KSrP (P4/nmm)

This crystal was derived from KSrSb (P4/nmm) by replacing Sb by P.

We optimised the atoms and lattice with plane-wave HSE06 in VASP, keeping the symmetry. For comparison we relaxed it with r2SCAN (VASP) and the machine-learned potential PET-OMAD-S+D3(BJ).

Computing times, on virtual CPUs of a shared Intel Xeon server
Method | k-points | One run
HSE06 (VASP) | 3×3×2 | 3.7 min on 1 CPU
r2SCAN (VASP) | 5×5×3 | 2.3 min on 1 CPU
LAK (VASP) | 5×5×3 | 2.6 min on 1 CPU
TASK (VASP) | 5×5×3 | 2.2 min on 1 CPU
DD-RSH-CAM (VASP) | 3×3×2 | 1.7 min on 2 CPUs
HSE06+BSE (VASP) | 5×5×4 | 15 min on 16 CPUs
PET-OMAD-S+D3(BJ) | n/a | under 1 s on 1 CPU
One run is the wall time to compute the 6-atom cell from scratch, at fixed geometry with those k-points, plus any analysis of its bands, orbitals and charges, which differs between methods. One run of DD-RSH-CAM (VASP) leaves out the run for its permittivity. Semilocal runs correct the energies, forces and stresses of HSE06 (VASP) for a coarse k-mesh, and a single run's time leaves them out. The time of a method with +BSE in its name includes its semilocal bands and screening, but not the run whose gap it borrows.

A machine-learned potential finds that this structure, once disturbed, distorts and gains at least 21 meV per atom. The formation energy's elemental references include orthorhombic P. Optical values are for the mean permittivity over polarisations, from direct transitions, broadened by 0.1 eV or more, and lack excitons, local fields and phonons. They have a k-mesh of their own (10×10×6), which can leave them a few per cent off. For HSE06 they come from its own bands, often on a coarser mesh. The onset of absorption is not the band gap. In tests on known crystals, it was typically 23% too low in PBEsol and 8% too low in r2SCAN, but 9% too high with the hybrid HSE06. In tests on transparent crystals, the index at 589 nm was typically 11% too high in PBEsol and 6% too high in r2SCAN, and 3 or 4% off with the hybrid HSE06. The HSE06 k-mesh is coarse, which can put its gap about 0.05 eV off.

Property | Method and value
Band gap (eV) | HSE06 gives 1.71, r2SCAN gives 1.51
Formation energy (eV/atom) | HSE06 gives −0.764, r2SCAN gives −0.867, PET-OMAD-S+D3(BJ) gives −0.737
Volume per atom (Å³) | HSE06 gives 36.01, r2SCAN gives 35.96, PET-OMAD-S+D3(BJ) gives 32.71
Onset of strong absorption (10 per μm), in eV | HSE06 gives 2.67, r2SCAN gives 2.41
Reflectance at 589 nm (%) | HSE06 gives 20.7, r2SCAN gives 24.7
Refractive index at 589 nm | HSE06 gives 2.67, r2SCAN gives 2.97

In HSE06 the gap is indirect; the conduction edge is mainly P s and K s. TASK in the program VASP disagrees on the band gap, giving 3.23 eV. PBEsol in the program VASP disagrees on the band gap, giving 1.05 eV.

At 0 K, PBEsol in the program VASP finds almost no stiffness against one strain, though LDA in the program GPAW finds no imaginary vibration at the zone centre.

The crystal is tetragonal (P4/nmm). Its primitive cell in fractional coordinates:
a, b, c = 5.348, 5.348, 7.554 Å; α, β, γ = 90°, 90°, 90°
K 0.5 0 0.3914
K 0 0.5 0.6086
Sr 0 0 0
Sr 0.5 0.5 0
P 0.5 0 0.8099
P 0 0.5 0.1901